Crystal record: Sc3Au3ZnSn2 (Amm2)

This crystal was derived from ScAuIn (P-62m) by replacing In by Sn, then replacing 33.3% of the Sn by Zn in an ordered pattern.

Structure relaxed by r2SCAN in our DFT code. Relaxed separately: the hybrid HSE06 (our DFT code), PBEsol (our DFT code) and the machine-learned potential PET-MAD-S 1.6.

Computing times, on virtual CPUs of a shared AMD EPYC server
Method | k-points | One run
r2SCAN (our DFT code) | 5×5×8 | 1.7 min on 1 CPU
r2SCAN (VASP) | 5×5×8 | not given
PBEsol (our DFT code) | 5×5×8 | 62 s on 1 CPU
r2SCAN+D3(BJ)+SOC (our DFT code) | 5×5×8 | 2.8 min on 2 CPUs
HSE06 (our DFT code) | 5×5×8 | 77 s on 6 CPUs
PET-MAD-S 1.6 | n/a | under 1 s on 1 CPU
One run is the wall time to compute the 9-atom cell from scratch, at fixed geometry with those k-points, plus any analysis of its bands, orbitals and charges, which differs between methods.

A machine-learned potential finds that this structure, once disturbed, distorts and gains at least 6 meV per atom. HSE06 tends to make a metal's bands too wide and its moments too large, so a GGA is often nearer to measurement. The density of states is a broadened average over interpolated bands, and can be 20% or more from the value at the Fermi level itself.

Formation energy (eV/atom): r2SCAN gives −0.709, HSE06 gives −0.709, PBEsol gives −0.708, PET-MAD-S 1.6 gives −0.693
Volume per atom (Å³): r2SCAN gives 19.94, HSE06 gives 19.98, PBEsol gives 19.47, PET-MAD-S 1.6 gives 19.90
Bulk modulus (GPa): PET-MAD-S 1.6 gives 92
Density of states within 0.4 eV of E_F (states/eV per atom): r2SCAN gives 0.38, HSE06 gives 0.29, PBEsol gives 0.45

It has no band gap in r2SCAN. It has none in HSE06 either.

At 0 K, PET-MAD-S 1.6 finds it unstable, with imaginary vibration in a supercell of 18 atoms (down to 42i cm⁻¹).

The crystal is orthorhombic (Amm2). Its primitive cell in extended XYZ format, in Å:
9
Lattice="7.3256 0 0 -3.6628 6.5254 0 0 0 3.7535" pbc="T T T"
Sc 3.027 0 0
Sc 2.178 4.054 0
Sc 5.841 2.472 0
Zn 5.33 0 1.877
Sn 0.973 1.776 1.877
Sn 4.636 4.749 1.877
Au 7.216 0 0
Au 0.051 4.416 1.877
Au 3.713 2.109 1.877